Relaxed structures: GaAlNP

Biaxial strain was applied to GaAlNP in the (0001) plane. Positive strain is tensile. Indices refer to the conventional cell of the ordered crystal (R3m). The atoms and the rest of the lattice relaxed, so that the only stress is the imposed one.

GaAlNP (R3m), relaxed in r2SCAN (VASP):
{"group": "R3m", "cell": {"a": 3.519, "c": 17.357}, "sites": [["Al", "3a", 0, 0, 0.5141], ["Ga", "3a", 0, 0, 0.9899], ["N", "3a", 0, 0, 0.6223], ["P", "3a", 0, 0, 0.1237]]}

GaAlNP (R3m), relaxed in LDA (GPAW):
{"group": "R3m", "cell": {"a": 3.483, "c": 17.383}, "sites": [["Al", "3a", 0, 0, 0.485], ["Ga", "3a", 0, 0, 0.0108], ["N", "3a", 0, 0, 0.3774], ["P", "3a", 0, 0, 0.8769]]}

GaAlNP (R3m), relaxed in TM (VASP):
{"group": "R3m", "cell": {"a": 3.509, "c": 17.351}, "sites": [["Al", "3a", 0, 0, 0.5145], ["Ga", "3a", 0, 0, 0.9895], ["N", "3a", 0, 0, 0.6227], ["P", "3a", 0, 0, 0.1233]]}

GaAlNP (R3m), relaxed in HSE06 (VASP):
{"group": "R3m", "cell": {"a": 3.511, "c": 17.379}, "sites": [["Al", "3a", 0, 0, 0.4855], ["Ga", "3a", 0, 0, 0.0105], ["N", "3a", 0, 0, 0.3776], ["P", "3a", 0, 0, 0.8764]]}

GaAlNP (R3m), relaxed in BLYP+D3(BJ) (SIESTA):
{"group": "R3m", "cell": {"a": 3.546, "c": 17.469}, "sites": [["Al", "3a", 0, 0, 0.5137], ["Ga", "3a", 0, 0, 0.9901], ["N", "3a", 0, 0, 0.622], ["P", "3a", 0, 0, 0.1241]]}

GaAlNP (R3m), -1% biaxial strain in the (0001) plane, relaxed in r2SCAN (VASP):
{"group": "R3m", "cell": {"a": 3.484, "c": 17.432}, "sites": [["Al", "3a", 0, 0, 0.4855], ["Ga", "3a", 0, 0, 0.0099], ["N", "3a", 0, 0, 0.3778], ["P", "3a", 0, 0, 0.8768]]}

GaAlNP (R3m), -1% biaxial strain in the (0001) plane, relaxed in PBEsol (VASP):
{"group": "R3m", "cell": {"a": 3.467, "c": 17.532}, "sites": [["Al", "3a", 0, 0, 0.4846], ["Ga", "3a", 0, 0, 0.0106], ["N", "3a", 0, 0, 0.3772], ["P", "3a", 0, 0, 0.8777]]}

GaAlNP (R3m), -1% biaxial strain in the (0001) plane, relaxed in TM (VASP):
{"group": "R3m", "cell": {"a": 3.473, "c": 17.466}, "sites": [["Al", "3a", 0, 0, 0.4849], ["Ga", "3a", 0, 0, 0.0104], ["N", "3a", 0, 0, 0.3774], ["P", "3a", 0, 0, 0.8773]]}

GaAlNP (R3m), -1% biaxial strain in the (0001) plane, relaxed in HSE06 (VASP):
{"group": "R3m", "cell": {"a": 3.476, "c": 17.451}, "sites": [["Al", "3a", 0, 0, 0.4852], ["Ga", "3a", 0, 0, 0.0103], ["N", "3a", 0, 0, 0.3776], ["P", "3a", 0, 0, 0.8769]]}

GaAlNP (R3m), -1% biaxial strain in the (0001) plane, relaxed in BLYP+D3(BJ) (SIESTA):
{"group": "R3m", "cell": {"a": 3.511, "c": 17.55}, "sites": [["Al", "3a", 0, 0, 0.4857], ["Ga", "3a", 0, 0, 0.0098], ["N", "3a", 0, 0, 0.378], ["P", "3a", 0, 0, 0.8764]]}

GaAlNP (R3m), -0.5% biaxial strain in the (0001) plane, relaxed in r2SCAN (VASP):
{"group": "R3m", "cell": {"a": 3.502, "c": 17.394}, "sites": [["Al", "3a", 0, 0, 0.4857], ["Ga", "3a", 0, 0, 0.01], ["N", "3a", 0, 0, 0.3778], ["P", "3a", 0, 0, 0.8765]]}

GaAlNP (R3m), -0.5% biaxial strain in the (0001) plane, relaxed in PBEsol (VASP):
{"group": "R3m", "cell": {"a": 3.484, "c": 17.492}, "sites": [["Al", "3a", 0, 0, 0.4847], ["Ga", "3a", 0, 0, 0.0107], ["N", "3a", 0, 0, 0.3771], ["P", "3a", 0, 0, 0.8775]]}

GaAlNP (R3m), -0.5% biaxial strain in the (0001) plane, relaxed in TM (VASP):
{"group": "R3m", "cell": {"a": 3.49, "c": 17.413}, "sites": [["Al", "3a", 0, 0, 0.4851], ["Ga", "3a", 0, 0, 0.0105], ["N", "3a", 0, 0, 0.3773], ["P", "3a", 0, 0, 0.877]]}

GaAlNP (R3m), -0.5% biaxial strain in the (0001) plane, relaxed in HSE06 (VASP):
{"group": "R3m", "cell": {"a": 3.493, "c": 17.415}, "sites": [["Al", "3a", 0, 0, 0.5146], ["Ga", "3a", 0, 0, 0.9896], ["N", "3a", 0, 0, 0.6224], ["P", "3a", 0, 0, 0.1233]]}

GaAlNP (R3m), -0.5% biaxial strain in the (0001) plane, relaxed in BLYP+D3(BJ) (SIESTA):
{"group": "R3m", "cell": {"a": 3.529, "c": 17.507}, "sites": [["Al", "3a", 0, 0, 0.486], ["Ga", "3a", 0, 0, 0.0098], ["N", "3a", 0, 0, 0.378], ["P", "3a", 0, 0, 0.8761]]}

GaAlNP (R3m), +0.5% biaxial strain in the (0001) plane, relaxed in r2SCAN (VASP):
{"group": "R3m", "cell": {"a": 3.537, "c": 17.32}, "sites": [["Al", "3a", 0, 0, 0.4861], ["Ga", "3a", 0, 0, 0.0102], ["N", "3a", 0, 0, 0.3777], ["P", "3a", 0, 0, 0.876]]}

GaAlNP (R3m), +0.5% biaxial strain in the (0001) plane, relaxed in PBEsol (VASP):
{"group": "R3m", "cell": {"a": 3.519, "c": 17.413}, "sites": [["Al", "3a", 0, 0, 0.4851], ["Ga", "3a", 0, 0, 0.0109], ["N", "3a", 0, 0, 0.377], ["P", "3a", 0, 0, 0.877]]}

GaAlNP (R3m), +0.5% biaxial strain in the (0001) plane, relaxed in TM (VASP):
{"group": "R3m", "cell": {"a": 3.525, "c": 17.321}, "sites": [["Al", "3a", 0, 0, 0.4859], ["Ga", "3a", 0, 0, 0.0103], ["N", "3a", 0, 0, 0.3774], ["P", "3a", 0, 0, 0.8765]]}

GaAlNP (R3m), +0.5% biaxial strain in the (0001) plane, relaxed in HSE06 (VASP):
{"group": "R3m", "cell": {"a": 3.528, "c": 17.337}, "sites": [["Al", "3a", 0, 0, 0.5142], ["Ga", "3a", 0, 0, 0.9895], ["N", "3a", 0, 0, 0.6224], ["P", "3a", 0, 0, 0.1238]]}

GaAlNP (R3m), +0.5% biaxial strain in the (0001) plane, relaxed in BLYP+D3(BJ) (SIESTA):
{"group": "R3m", "cell": {"a": 3.564, "c": 17.428}, "sites": [["Al", "3a", 0, 0, 0.4865], ["Ga", "3a", 0, 0, 0.0099], ["N", "3a", 0, 0, 0.378], ["P", "3a", 0, 0, 0.8756]]}

GaAlNP (R3m), +1% biaxial strain in the (0001) plane, relaxed in r2SCAN (VASP):
{"group": "R3m", "cell": {"a": 3.554, "c": 17.283}, "sites": [["Al", "3a", 0, 0, 0.4862], ["Ga", "3a", 0, 0, 0.0103], ["N", "3a", 0, 0, 0.3777], ["P", "3a", 0, 0, 0.8758]]}

GaAlNP (R3m), +1% biaxial strain in the (0001) plane, relaxed in PBEsol (VASP):
{"group": "R3m", "cell": {"a": 3.537, "c": 17.369}, "sites": [["Al", "3a", 0, 0, 0.5146], ["Ga", "3a", 0, 0, 0.9891], ["N", "3a", 0, 0, 0.623], ["P", "3a", 0, 0, 0.1233]]}

GaAlNP (R3m), +1% biaxial strain in the (0001) plane, relaxed in LDA (GPAW):
{"group": "R3m", "cell": {"a": 3.518, "c": 17.291}, "sites": [["Al", "3a", 0, 0, 0.4854], ["Ga", "3a", 0, 0, 0.011], ["N", "3a", 0, 0, 0.3772], ["P", "3a", 0, 0, 0.8763]]}

GaAlNP (R3m), +1% biaxial strain in the (0001) plane, relaxed in TM (VASP):
{"group": "R3m", "cell": {"a": 3.543, "c": 17.275}, "sites": [["Al", "3a", 0, 0, 0.5139], ["Ga", "3a", 0, 0, 0.9896], ["N", "3a", 0, 0, 0.6227], ["P", "3a", 0, 0, 0.1238]]}

GaAlNP (R3m), +1% biaxial strain in the (0001) plane, relaxed in HSE06 (VASP):
{"group": "R3m", "cell": {"a": 3.546, "c": 17.299}, "sites": [["Al", "3a", 0, 0, 0.514], ["Ga", "3a", 0, 0, 0.9894], ["N", "3a", 0, 0, 0.6225], ["P", "3a", 0, 0, 0.1241]]}

GaAlNP (R3m), +1% biaxial strain in the (0001) plane, relaxed in BLYP+D3(BJ) (SIESTA):
{"group": "R3m", "cell": {"a": 3.582, "c": 17.391}, "sites": [["Al", "3a", 0, 0, 0.5132], ["Ga", "3a", 0, 0, 0.9901], ["N", "3a", 0, 0, 0.622], ["P", "3a", 0, 0, 0.1247]]}

GaAlNP (R3m), +1% biaxial strain in the (0001) plane, other dimensions held, relaxed in r2SCAN (VASP):
{"group": "R3m", "cell": {"a": 3.554, "c": 17.356}, "sites": [["Al", "3a", 0, 0, 0.4862], ["Ga", "3a", 0, 0, 0.0102], ["N", "3a", 0, 0, 0.3778], ["P", "3a", 0, 0, 0.8758]]}

GaAlNP (R3m), +1% biaxial strain in the (0001) plane, other dimensions held, relaxed in PBEsol (VASP):
{"group": "R3m", "cell": {"a": 3.537, "c": 17.453}, "sites": [["Al", "3a", 0, 0, 0.5148], ["Ga", "3a", 0, 0, 0.9891], ["N", "3a", 0, 0, 0.6228], ["P", "3a", 0, 0, 0.1232]]}

GaAlNP (R3m), +1% biaxial strain in the (0001) plane, other dimensions held, relaxed in TM (VASP):
{"group": "R3m", "cell": {"a": 3.543, "c": 17.358}, "sites": [["Al", "3a", 0, 0, 0.514], ["Ga", "3a", 0, 0, 0.9898], ["N", "3a", 0, 0, 0.6225], ["P", "3a", 0, 0, 0.1238]]}

GaAlNP (R3m), +1% biaxial strain in the (0001) plane, other dimensions held, relaxed in HSE06 (VASP):
{"group": "R3m", "cell": {"a": 3.546, "c": 17.382}, "sites": [["Al", "3a", 0, 0, 0.5141], ["Ga", "3a", 0, 0, 0.9895], ["N", "3a", 0, 0, 0.6223], ["P", "3a", 0, 0, 0.124]]}

GaAlNP (R3m), +1% biaxial strain in the (0001) plane, other dimensions held, relaxed in BLYP+D3(BJ) (SIESTA):
{"group": "R3m", "cell": {"a": 3.582, "c": 17.464}, "sites": [["Al", "3a", 0, 0, 0.5133], ["Ga", "3a", 0, 0, 0.9902], ["N", "3a", 0, 0, 0.6219], ["P", "3a", 0, 0, 0.1246]]}
